Orthorhombic K2TeI3Br from first principles

K2TeI3Br was modelled from K2TeI4 (I4/mmm) by replacing 25% of the I by Br in an ordered pattern.

Structure relaxed by HSE06 in the program VASP. Relaxed separately: r2SCAN (VASP) and the machine-learned potential PET-MAD-S 1.6.

Computing times, on virtual CPUs of a shared Intel Xeon server
Method | k-points | One run
HSE06 (VASP) | 2×2×2 | 6.1 min on 1 CPU
r2SCAN (VASP) | 4×4×4 | 4.2 min on 1 CPU
DD-r2SCANH (VASP) | 3×3×3 | 3.3 min on 8 CPUs
PET-MAD-S 1.6 | n/a | under 1 s on 1 CPU
One run is the wall time to compute the 7-atom cell from scratch, at fixed geometry with those k-points, plus any analysis of its bands, orbitals and charges, which differs between methods. One run of DD-r2SCANH (VASP) leaves out the run for its permittivity. Semilocal runs correct the energies, forces and stresses of HSE06 (VASP) for a coarse k-mesh, and a single run's time leaves them out.

Spin-orbit coupling is left out of the properties listed below, though the crystal holds I and Te. The formation energy's elemental references include the Br2 molecule and the I2 molecule. The HSE06 k-mesh is coarse, which can put its gap about 0.1 eV off.

The crystal is orthorhombic (Fmm2). Its primitive cell in extended XYZ format, in Å:
7
Lattice="-3.9815 3.9815 4.568 3.9815 -3.9815 4.568 4.2527 4.2527 -4.568" pbc="T T T"
K 0.133 4.114 2.284
K 4.114 0.133 2.284
Te 0.036 0.036 0
Br 1.998 1.998 0
I 2.212 2.212 4.568
I 1.898 -1.885 4.568
I -1.885 1.898 4.568

At 0 K, PBEsol in the program VASP finds a vibration that is very soft or unstable. Its HSE06 energy of mixing from K2TeI4 and K2TeBr4 in the I4/mmm structure is +5 meV/atom.

Band gap (eV): HSE06 gives 2.41, r2SCAN gives 1.66
Formation energy (eV/atom): HSE06 gives −1.090, r2SCAN gives −1.201, PET-MAD-S 1.6 gives −1.224
Volume per atom (Å³): HSE06 gives 44.20, r2SCAN gives 42.70, PET-MAD-S 1.6 gives 42.31
Bulk modulus (GPa): HSE06 gives 8, r2SCAN gives 10, PET-MAD-S 1.6 gives 10
Harmonic-mean electron mass (m_e): r2SCAN gives 0.488
Harmonic-mean hole mass (m_e): r2SCAN gives 2.60

In HSE06 the gap is indirect; the valence edge is mainly Te p and I p. The hybrid DD-r2SCANH in the program VASP disagrees on the band gap, giving 3.23 eV.